Relaxed structures: Zr2GeSiO8

In Zr2GeSiO8, one Zr atom in 4 (site 2 of 2) was replaced by V, La or Hf. All runs used one cell of 24 atoms, in which the atoms and the lattice relaxed.

Zr2GeSiO8 (I-4), relaxed in LDA (Quantum ESPRESSO):
{"group": "I-4", "cell": {"a": 4.771, "c": 10.399}, "sites": [["Ge", "2c", 0, 0.5, 0.25], ["O", "8g", 0.1653, 0.7493, 0.5795], ["O", "8g", 0.1677, 0.2249, 0.1678], ["Si", "2b", 0, 0, 0.5], ["Zr", "2a", 0, 0, 0], ["Zr", "2d", 0, 0.5, 0.75]]}

V substituting for Zr (site 2 of 2) in Zr2GeSiO8 (I-4), 1 in 4, spin-polarized, relaxed in LDA (Quantum ESPRESSO):
24
Lattice="-2.3623 -2.3605 -5.1342 2.3623 2.3605 -5.1342 4.7251 -4.7214 0" pbc="T T T"
O 3.449 -3.167 -8.566
O 1.364 -1.513 -8.494
Ge 4.725 -2.361 -7.668
V 2.362 0 -7.689
O 5.555 -3.737 -6.91
O 3.895 -0.984 -6.91
O 0.823 -3.621 -6.833
O -0.823 -1.1 -6.833
O 3.183 -3.505 -5.959
O 1.614 -1.127 -5.988
Zr 0.001 -4.682 -5.133
Si 2.356 -2.331 -5.137
Zr -0.001 -0.039 -5.133
Si 2.369 2.331 -5.137
O 5.926 -3.196 -4.292
O 1.15 -3.095 -4.303
O -1.15 -1.626 -4.303
O 3.524 -1.525 -4.292
O 3.639 -3.915 -3.432
O 0.998 -0.848 -3.359
Zr 4.725 -2.361 -2.571
Ge 2.362 0 -2.604
O 0.749 -1.234 -0.854
O 3.904 -3.577 -0.825

La substituting for Zr (site 2 of 2) in Zr2GeSiO8 (I-4), 1 in 4, relaxed in LDA (Quantum ESPRESSO):
24
Lattice="-2.4042 -2.4258 -5.3389 2.4042 2.4258 -5.3389 4.8225 -4.8657 0" pbc="T T T"
O 1.234 -1.747 -9.032
O 3.451 -3.214 -8.828
Ge 0.004 -2.429 -7.995
O 0.756 -3.82 -7.191
O -0.749 -1.038 -7.191
O 5.535 -3.656 -6.971
O 4.103 -1.217 -6.971
O 3.163 -3.711 -6.194
O 1.542 -1.336 -6.128
Si 2.403 -7.238 -5.349
Si 2.426 -2.487 -5.349
Zr 0.02 0.012 -5.333
Zr 4.796 -0.019 -5.333
O 1.292 -3.362 -4.542
O 5.995 -3.133 -4.501
O 3.643 -1.74 -4.501
O -1.285 -1.497 -4.542
O 1.178 -0.685 -3.694
O 3.783 -4.084 -3.489
Ge 2.415 -4.862 -2.67
La 0.004 -2.429 -2.679
Zr 4.819 -2.436 -2.67
O 4.071 -3.587 -0.855
O 0.869 -1.097 -0.789

Hf substituting for Zr (site 2 of 2) in Zr2GeSiO8 (I-4), 1 in 4, relaxed in LDA (Quantum ESPRESSO):
24
Lattice="-2.3834 -2.383 -5.1906 2.3834 2.383 -5.1906 4.7666 -4.7658 0" pbc="T T T"
O 3.458 -3.183 -8.642
O 1.317 -1.578 -8.634
Ge 4.767 -2.383 -7.782
O 0.801 -3.69 -6.929
O 5.569 -3.701 -6.939
O -0.802 -1.076 -6.929
O 3.964 -1.065 -6.939
O 3.172 -3.574 -6.016
O 1.602 -1.179 -6.023
Zr 0 -4.765 -5.191
Si 2.379 -2.379 -5.191
Zr -0.001 -0.001 -5.191
O 1.181 -3.162 -4.361
O 5.958 -3.175 -4.363
O -1.181 -1.604 -4.361
O 3.576 -1.591 -4.363
O 3.692 -3.966 -3.451
O 1.066 -0.805 -3.443
Hf 0 -2.383 -2.595
Zr 4.767 -2.383 -2.595
Ge 2.383 0 -2.6
O 3.978 -3.574 -0.825
O 0.782 -1.203 -0.832
Si 0.004 -0.004 0
